Relaxed structures: LaAg6Al6

One point defect at a time was put into LaAg6Al6: Al vacancy (site 2 of 2); Ag vacancy (site 1 of 3); Al-on-Ag antisite (site 1 of 3). The perfect cell has 26 atoms. Its lattice was held, and the atoms relaxed.

LaAg6Al6 (C2/m), relaxed in r2SCAN:
{"group": "C2/m", "cell": {"a": 10.862, "b": 9.174, "c": 5.36, "beta": 119.57}, "sites": [["Ag", "4g", 0, 0.3442, 0], ["Ag", "4i", 0.1503, 0.5, 0.6501], ["Ag", "4i", 0.2034, 0, 0.7033], ["Al", "4e", 0.25, 0.25, 0], ["Al", "4f", 0.25, 0.25, 0.5], ["Al", "4h", 0, 0.2325, 0.5], ["La", "2a", 0, 0, 0]]}

LaAg6Al6 (C2/m), relaxed in PBEsol:
{"group": "C2/m", "cell": {"a": 10.792, "b": 9.1, "c": 5.318, "beta": 119.53}, "sites": [["Ag", "4g", 0, 0.3449, 0], ["Ag", "4i", 0.1501, 0.5, 0.6504], ["Ag", "4i", 0.2059, 0, 0.706], ["Al", "4e", 0.25, 0.25, 0], ["Al", "4f", 0.25, 0.25, 0.5], ["Al", "4h", 0, 0.2292, 0.5], ["La", "2a", 0, 0, 0]]}

A neutral Al vacancy (site 2 of 2) in LaAg6Al6 (C2/m), 26-atom cell, relaxed in r2SCAN:
25
Lattice="2.6801 4.5871 4.7234 2.6801 -4.5871 4.7234 8.0402 -4.5871 -4.7234" pbc="T T T"
Al 4.02 -2.294 -2.362
Ag 8.011 -4.617 -1.417
Al 8.153 -2.196 -0.105
Ag 10.668 -6.007 -0.022
Ag 5.363 -3.155 0.005
Al 2.68 -2.106 -0.009
La 0 0 0
La 5.36 0 0
Ag 8.047 -4.608 1.425
Ag 8.046 -0.005 1.925
Ag 2.636 0.067 1.935
Al 9.507 -6.918 2.314
Al 9.377 -2.333 2.34
Al 1.34 -2.294 2.362
Al 4.024 -2.254 2.383
Al 6.7 -2.294 2.362
Al 3.894 2.331 2.409
Ag 10.764 -4.654 2.788
Ag 5.354 -4.582 2.798
Ag 5.353 0.02 3.299
Al 10.721 -2.481 4.732
Ag 8.037 -1.432 4.719
Ag 2.732 1.42 4.746
Al 5.247 -2.391 4.828
Ag 5.389 0.03 6.141

A neutral Al vacancy (site 2 of 2) in LaAg6Al6 (C2/m), 26-atom cell, relaxed in PBEsol:
25
Lattice="2.6592 4.5502 4.695 2.6592 -4.5502 4.695 7.9776 -4.5502 -4.695" pbc="T T T"
Al 3.989 -2.275 -2.348
Ag 7.954 -4.586 -1.403
Al 8.122 -2.159 -0.122
Ag 10.569 -5.95 -0.034
Ag 5.342 -3.135 -0.002
Al 2.666 -2.061 -0.008
La 0 0 0
La 5.318 0 0
Ag 7.984 -4.574 1.418
Ag 7.985 -0.006 1.932
Ag 2.605 0.069 1.948
Al 9.463 -6.874 2.281
Al 1.33 -2.275 2.348
Al 6.648 -2.275 2.348
Al 9.301 -2.317 2.33
Al 3.995 -2.233 2.365
Al 3.833 2.324 2.414
Ag 10.691 -4.619 2.747
Ag 5.311 -4.544 2.763
Ag 5.312 0.024 3.277
Al 10.63 -2.49 4.703
Ag 7.954 -1.415 4.697
Ag 2.727 1.4 4.729
Al 5.174 -2.391 4.817
Ag 5.342 0.036 6.098

A neutral Ag vacancy (site 1 of 3) in LaAg6Al6 (C2/m), 26-atom cell, relaxed in r2SCAN:
25
Lattice="2.6801 4.5871 4.7234 2.6801 -4.5871 4.7234 8.0402 -4.5871 -4.7234" pbc="T T T"
Al 9.381 -6.865 -2.34
Ag 8.022 -4.598 -1.428
Ag 5.36 -3.161 0
Al 2.678 -2.157 0
Al 8.043 -2.157 0
La 5.36 -0.009 0
Ag 8.022 -4.609 1.422
Ag 2.674 -0.011 1.897
Ag 8.04 -0.019 1.908
Al 9.384 -6.863 2.338
Al 4.017 -2.276 2.385
Al 6.703 -2.317 2.355
Al 9.377 -2.318 2.354
Al 4.023 2.269 2.369
Al 6.697 2.27 2.368
Ag 5.36 -4.606 2.816
Ag 10.726 -4.598 2.827
Ag 5.378 -0.021 3.301
La 2.68 -4.481 4.723
Al 5.361 -2.419 4.721
Al 10.72 -2.419 4.725
Ag 8.04 -1.446 4.723
Ag 2.68 1.478 4.723
Ag 5.378 -0.01 6.152
Al 4.019 -2.278 7.063

A neutral Ag vacancy (site 1 of 3) in LaAg6Al6 (C2/m), 26-atom cell, relaxed in PBEsol:
25
Lattice="2.6592 4.5502 4.695 2.6592 -4.5502 4.695 7.9776 -4.5502 -4.695" pbc="T T T"
Al 9.309 -6.809 -2.32
Ag 7.962 -4.558 -1.418
Ag 5.318 -3.143 0
Al 2.656 -2.112 0.003
Al 7.981 -2.112 -0.003
La 5.318 -0.01 0
Ag 7.962 -4.571 1.41
Ag 2.653 -0.009 1.906
Ag 7.977 -0.018 1.919
Al 9.311 -6.808 2.321
Al 6.65 -2.299 2.338
Al 9.305 -2.298 2.339
Al 3.985 -2.257 2.374
Al 3.991 2.252 2.356
Al 6.646 2.252 2.357
Ag 5.319 -4.569 2.776
Ag 10.643 -4.559 2.789
Ag 5.334 -0.02 3.285
La 2.659 -4.454 4.695
Al 5.323 -2.424 4.692
Al 10.632 -2.424 4.698
Ag 7.978 -1.427 4.695
Ag 2.659 1.452 4.695
Ag 5.335 -0.008 6.113
Al 3.987 -2.259 7.015

A neutral Al-on-Ag antisite (site 1 of 3) in LaAg6Al6 (C2/m), 26-atom cell, relaxed in r2SCAN:
26
Lattice="2.6801 4.5871 4.7234 2.6801 -4.5871 4.7234 8.0402 -4.5871 -4.7234" pbc="T T T"
Al 6.699 -2.308 -2.371
Ag 8.006 -4.59 -1.419
Ag 5.36 -3.175 0
Al 2.682 -2.101 0.005
Al 8.039 -2.101 -0.005
La 5.36 -0.009 0
Ag 8.012 -4.596 1.416
Ag 8.041 -0.008 1.931
Ag 2.683 -0.008 2.019
Al 4.021 -2.308 2.371
Al 6.702 -2.307 2.359
Al 9.378 -2.298 2.35
Al 12.059 -2.301 2.367
Al 1.341 2.286 2.357
Al 4.023 2.289 2.373
Al 6.698 2.281 2.364
Ag 10.717 -4.595 2.704
Ag 5.36 -4.595 2.793
Ag 5.389 -0.009 3.307
La 2.68 -4.526 4.723
Al 5.368 -2.48 4.732
Al 10.712 -2.48 4.715
Ag 8.04 -1.431 4.723
Al 2.68 -1.276 4.723
Ag 2.68 1.365 4.723
Ag 5.395 -0.003 6.142

A neutral Al-on-Ag antisite (site 1 of 3) in LaAg6Al6 (C2/m), 26-atom cell, relaxed in PBEsol:
26
Lattice="2.6592 4.5502 4.695 2.6592 -4.5502 4.695 7.9776 -4.5502 -4.695" pbc="T T T"
Al 6.643 -2.291 -2.348
Ag 7.941 -4.556 -1.409
Ag 5.318 -3.159 0
Al 2.66 -2.056 0.003
Al 7.977 -2.056 -0.003
La 5.318 -0.013 0
Ag 7.947 -4.564 1.407
Ag 7.978 -0.011 1.938
Ag 2.662 -0.009 2.02
Al 3.994 -2.291 2.348
Al 6.651 -2.291 2.343
Al 9.303 -2.284 2.338
Al 11.963 -2.285 2.347
Al 1.333 2.265 2.348
Al 3.993 2.267 2.357
Al 6.645 2.259 2.352
Ag 10.634 -4.559 2.675
Ag 5.318 -4.561 2.757
Ag 5.349 -0.014 3.288
La 2.659 -4.479 4.695
Al 5.333 -2.488 4.703
Al 10.623 -2.488 4.687
Ag 7.978 -1.417 4.695
Al 2.659 -1.245 4.695
Ag 2.659 1.378 4.695
Ag 5.355 -0.006 6.104
